Mn5Hg3S8 (P3m1)

Mn5Hg3S8 was modelled from Cd5Hg3S8 (P3m1; itself made from CdS by substitution) by replacing Cd by Mn.

Method
The geometry is from r2SCAN (our DFT code, 500 eV cutoff) under symmetry constraints. Single-point runs followed with the hybrid HSE06 (VASP).

Computing times, on virtual CPUs of a shared AMD EPYC server
Method | k-points | One run
r2SCAN (our DFT code) | 9×9×1 | 1.8 min on 2 CPUs
TPSS (VASP) | 9×9×1 | not given
HSE06 (VASP) | 5×5×1 | not given
One run is the wall time to compute the 16-atom cell from scratch, at fixed geometry with those k-points, plus any analysis of its bands, orbitals and charges, which differs between methods.

Spin-orbit coupling is left out of the properties listed below, though the crystal holds Hg. The formation energy's elemental references include antiferromagnetic fcc Mn and the S8 molecule. Bulk Mn5Hg3S8 was computed with parallel spins. At its relaxed geometry under PBEsol, the lower of two antiparallel starts ends about 135 meV per magnetic atom lower, so the moment, gap and stability given are not the ground state's.

Properties
Method | Band gap (eV) | Formation energy (eV/atom) | Spin moment per atom (μB) | Volume per atom (Å³)
r2SCAN | 0.29 | −0.749 | 1.56 | 23.68
HSE06 | 1.20 | n/a | 1.56 | n/a

The r2SCAN gap is so narrow that the bands may be crossed or inverted. PBEsol in our DFT code disagrees on the formation energy, giving −0.302 eV/atom. The machine-learned potential PET-OMat-S disagrees on the formation energy, giving −0.375 eV/atom.

Stability
At 0 K, r2SCAN finds no imaginary vibration at the zone centre.

Structure
data_Mn5Hg3S8
_symmetry_space_group_name_H-M 'P3m1'
_symmetry_Int_Tables_number 156
_cell_length_a 4.075
_cell_length_b 4.075
_cell_length_c 26.349
_cell_angle_alpha 90
_cell_angle_beta 90
_cell_angle_gamma 120
loop_
_atom_site_label
_atom_site_fract_x
_atom_site_fract_y
_atom_site_fract_z
S1 0.3333 0.6667 0.2273
S2 0 0 0.0934
S3 0.3333 0.6667 0.4659
S4 0 0 0.3467
S5 0.3333 0.6667 0.7198
S6 0 0 0.6003
S7 0.3333 0.6667 0.9596
S8 0 0 0.8403
Mn1 0.3333 0.6667 0.3741
Mn2 0 0 0.2541
Mn3 0.3333 0.6667 0.6272
Mn4 0.3333 0.6667 0.8679
Mn5 0 0 0.7476
Hg1 0.3333 0.6667 0.13
Hg2 0 0 0.9967
Hg3 0 0 0.5032